Relaxed structures: La2Zr2O7

Biaxial strain was applied to La2Zr2O7 in the (001) plane. Positive strain is tensile. The atoms and the rest of the lattice relaxed, so that the only stress is the imposed one.

La2Zr2O7 (Fd-3m), relaxed in HSE06:
{"group": "Fd-3m", "origin": 2, "cell": {"a": 10.783}, "sites": [["La", "16c", 0, 0, 0], ["O", "8a", 0.125, 0.125, 0.125], ["O", "48f", 0.0814, 0.375, 0.875], ["Zr", "16d", 0, 0, 0.5]]}

La2Zr2O7 (Fd-3m), -2% biaxial strain in the (001) plane, relaxed in HSE06:
{"group": "I4_1/amd", "origin": 2, "cell": {"a": 7.472, "c": 10.956}, "sites": [["La", "8c", 0, 0, 0], ["O", "4a", 0, 0.25, 0.875], ["O", "8e", 0, 0.25, 0.1675], ["O", "16g", 0.2069, 0.0431, 0.375], ["Zr", "8d", 0, 0, 0.5]]}

La2Zr2O7 (Fd-3m), -2% biaxial strain in the (001) plane, relaxed in PBEsol:
{"group": "I4_1/amd", "origin": 2, "cell": {"a": 7.441, "c": 10.917}, "sites": [["La", "8c", 0, 0, 0], ["O", "4a", 0, 0.25, 0.875], ["O", "8e", 0, 0.25, 0.1658], ["O", "16g", 0.2083, 0.0417, 0.375], ["Zr", "8d", 0, 0, 0.5]]}

La2Zr2O7 (Fd-3m), -2% biaxial strain in the (001) plane, relaxed in r2SCAN:
{"group": "I4_1/amd", "origin": 2, "cell": {"a": 7.494, "c": 10.992}, "sites": [["La", "8c", 0, 0, 0], ["O", "4a", 0, 0.25, 0.875], ["O", "8e", 0, 0.25, 0.1672], ["O", "16g", 0.2071, 0.0429, 0.375], ["Zr", "8d", 0, 0, 0.5]]}

La2Zr2O7 (Fd-3m), -1% biaxial strain in the (001) plane, relaxed in HSE06:
{"group": "I4_1/amd", "origin": 2, "cell": {"a": 7.548, "c": 10.868}, "sites": [["La", "8c", 0, 0, 0], ["O", "4a", 0, 0.25, 0.875], ["O", "8e", 0, 0.25, 0.1681], ["O", "16g", 0.2067, 0.0433, 0.375], ["Zr", "8d", 0, 0, 0.5]]}

La2Zr2O7 (Fd-3m), -1% biaxial strain in the (001) plane, relaxed in PBEsol:
{"group": "I4_1/amd", "origin": 2, "cell": {"a": 7.517, "c": 10.827}, "sites": [["La", "8c", 0, 0, 0], ["O", "4a", 0, 0.25, 0.875], ["O", "8e", 0, 0.25, 0.1665], ["O", "16g", 0.2081, 0.0419, 0.375], ["Zr", "8d", 0, 0, 0.5]]}

La2Zr2O7 (Fd-3m), -1% biaxial strain in the (001) plane, relaxed in r2SCAN:
{"group": "I4_1/amd", "origin": 2, "cell": {"a": 7.57, "c": 10.902}, "sites": [["La", "8c", 0, 0, 0], ["O", "4a", 0, 0.25, 0.875], ["O", "8e", 0, 0.25, 0.1678], ["O", "16g", 0.2069, 0.0431, 0.375], ["Zr", "8d", 0, 0, 0.5]]}

La2Zr2O7 (Fd-3m), +1% biaxial strain in the (001) plane, relaxed in HSE06:
{"group": "I4_1/amd", "origin": 2, "cell": {"a": 7.701, "c": 10.699}, "sites": [["La", "8c", 0, 0, 0], ["O", "4a", 0, 0.25, 0.875], ["O", "8e", 0, 0.25, 0.1691], ["O", "16g", 0.206, 0.044, 0.375], ["Zr", "8d", 0, 0, 0.5]]}

La2Zr2O7 (Fd-3m), +1% biaxial strain in the (001) plane, relaxed in PBEsol:
{"group": "I4_1/amd", "origin": 2, "cell": {"a": 7.668, "c": 10.65}, "sites": [["La", "8c", 0, 0, 0], ["O", "4a", 0, 0.25, 0.875], ["O", "8e", 0, 0.25, 0.1678], ["O", "16g", 0.2075, 0.0425, 0.375], ["Zr", "8d", 0, 0, 0.5]]}

La2Zr2O7 (Fd-3m), +1% biaxial strain in the (001) plane, relaxed in r2SCAN:
{"group": "I4_1/amd", "origin": 2, "cell": {"a": 7.723, "c": 10.727}, "sites": [["La", "8c", 0, 0, 0], ["O", "4a", 0, 0.25, 0.875], ["O", "8e", 0, 0.25, 0.1689], ["O", "16g", 0.2062, 0.0438, 0.375], ["Zr", "8d", 0, 0, 0.5]]}

La2Zr2O7 (Fd-3m), +2% biaxial strain in the (001) plane, relaxed in HSE06:
{"group": "I4_1/amd", "origin": 2, "cell": {"a": 7.777, "c": 10.616}, "sites": [["La", "8c", 0, 0, 0], ["O", "4a", 0, 0.25, 0.875], ["O", "8e", 0, 0.25, 0.1695], ["O", "16g", 0.2055, 0.0445, 0.375], ["Zr", "8d", 0, 0, 0.5]]}

La2Zr2O7 (Fd-3m), +2% biaxial strain in the (001) plane, relaxed in PBEsol:
{"group": "I4_1/amd", "origin": 2, "cell": {"a": 7.744, "c": 10.565}, "sites": [["La", "8c", 0, 0, 0], ["O", "4a", 0, 0.25, 0.875], ["O", "8e", 0, 0.25, 0.1684], ["O", "16g", 0.2071, 0.0429, 0.375], ["Zr", "8d", 0, 0, 0.5]]}

La2Zr2O7 (Fd-3m), +2% biaxial strain in the (001) plane, relaxed in r2SCAN:
{"group": "I4_1/amd", "origin": 2, "cell": {"a": 7.8, "c": 10.643}, "sites": [["La", "8c", 0, 0, 0], ["O", "4a", 0, 0.25, 0.875], ["O", "8e", 0, 0.25, 0.1694], ["O", "16g", 0.2058, 0.0442, 0.375], ["Zr", "8d", 0, 0, 0.5]]}

La2Zr2O7 (Fd-3m), +2% biaxial strain in the (001) plane, other dimensions held, relaxed in HSE06:
{"group": "I4_1/amd", "origin": 2, "cell": {"a": 7.777, "c": 10.783}, "sites": [["La", "8c", 0, 0, 0], ["O", "4a", 0, 0.25, 0.875], ["O", "8e", 0, 0.25, 0.1699], ["O", "16g", 0.205, 0.045, 0.375], ["Zr", "8d", 0, 0, 0.5]]}

La2Zr2O7 (Fd-3m), +2% biaxial strain in the (001) plane, other dimensions held, relaxed in PBEsol:
{"group": "I4_1/amd", "origin": 2, "cell": {"a": 7.744, "c": 10.737}, "sites": [["La", "8c", 0, 0, 0], ["O", "4a", 0, 0.25, 0.875], ["O", "8e", 0, 0.25, 0.1686], ["O", "16g", 0.2064, 0.0436, 0.375], ["Zr", "8d", 0, 0, 0.5]]}

La2Zr2O7 (Fd-3m), +2% biaxial strain in the (001) plane, other dimensions held, relaxed in r2SCAN:
{"group": "I4_1/amd", "origin": 2, "cell": {"a": 7.8, "c": 10.814}, "sites": [["La", "8c", 0, 0, 0], ["O", "4a", 0, 0.25, 0.875], ["O", "8e", 0, 0.25, 0.1697], ["O", "16g", 0.2052, 0.0448, 0.375], ["Zr", "8d", 0, 0, 0.5]]}
